Relaxed structures: Ag4PdCuSn2

Biaxial strain was applied to Ag4PdCuSn2 in the (001) plane. Positive strain is tensile. Indices refer to the conventional cell of the ordered crystal (Pm). The atoms and the rest of the lattice relaxed, so that the only stress is the imposed one.

Ag4PdCuSn2 (Pm), -1.5% biaxial strain in the (001) plane, relaxed in PBEsol:
{"group": "Pm", "cell": {"a": 4.914, "b": 4.58, "c": 5.985, "beta": 90.04}, "sites": [["Ag", "1a", 0.6791, 0, 0.4913], ["Ag", "1b", 0.3206, 0.5, 0.0109], ["Ag", "1b", 0.8249, 0.5, 0.7507], ["Ag", "1b", 0.8381, 0.5, 0.2482], ["Cu", "1a", 0.1671, 0, 0.2523], ["Pd", "1a", 0.1793, 0, 0.7478], ["Sn", "1a", 0.6777, 0, 0.9958], ["Sn", "1b", 0.3132, 0.5, 0.5029]]}

Ag4PdCuSn2 (Pm), -0.75% biaxial strain in the (001) plane, relaxed in PBEsol:
{"group": "Pm", "cell": {"a": 4.951, "b": 4.615, "c": 5.914, "beta": 90.05}, "sites": [["Ag", "1a", 0.6781, 0, 0.4916], ["Ag", "1b", 0.322, 0.5, 0.0107], ["Ag", "1b", 0.8272, 0.5, 0.751], ["Ag", "1b", 0.8397, 0.5, 0.2484], ["Cu", "1a", 0.165, 0, 0.2518], ["Pd", "1a", 0.1778, 0, 0.7476], ["Sn", "1a", 0.6751, 0, 0.9953], ["Sn", "1b", 0.3152, 0.5, 0.5036]]}

Ag4PdCuSn2 (Pm), +0.75% biaxial strain in the (001) plane, relaxed in PBEsol:
{"group": "Pm", "cell": {"a": 5.026, "b": 4.685, "c": 5.806, "beta": 90.02}, "sites": [["Ag", "1a", 0.6777, 0, 0.5077], ["Ag", "1b", 0.3235, 0.5, 0.9898], ["Ag", "1b", 0.8306, 0.5, 0.2485], ["Ag", "1b", 0.8418, 0.5, 0.7512], ["Cu", "1a", 0.1617, 0, 0.7492], ["Pd", "1a", 0.176, 0, 0.253], ["Sn", "1a", 0.6706, 0, 0.0055], ["Sn", "1b", 0.3181, 0.5, 0.4952]]}

Ag4PdCuSn2 (Pm), +1.5% biaxial strain in the (001) plane, relaxed in PBEsol:
{"group": "Pm", "cell": {"a": 5.064, "b": 4.719, "c": 5.763, "beta": 90.06}, "sites": [["Ag", "1a", 0.6781, 0, 0.5073], ["Ag", "1b", 0.3239, 0.5, 0.9899], ["Ag", "1b", 0.832, 0.5, 0.2482], ["Ag", "1b", 0.8425, 0.5, 0.7509], ["Cu", "1a", 0.16, 0, 0.7498], ["Pd", "1a", 0.1756, 0, 0.2534], ["Sn", "1a", 0.6686, 0, 0.0057], ["Sn", "1b", 0.3192, 0.5, 0.4947]]}

Ag4PdCuSn2 (Pm), +1.5% biaxial strain in the (001) plane, other dimensions held, relaxed in PBEsol:
{"group": "Pm", "cell": {"a": 5.064, "b": 4.719, "c": 5.856, "beta": 90.03}, "sites": [["Ag", "1a", 0.6789, 0, 0.4923], ["Ag", "1b", 0.3227, 0.5, 0.0107], ["Ag", "1b", 0.8313, 0.5, 0.7517], ["Ag", "1b", 0.8416, 0.5, 0.2488], ["Cu", "1a", 0.1604, 0, 0.2507], ["Pd", "1a", 0.177, 0, 0.7464], ["Sn", "1a", 0.6704, 0, 0.9939], ["Sn", "1b", 0.3177, 0.5, 0.5054]]}
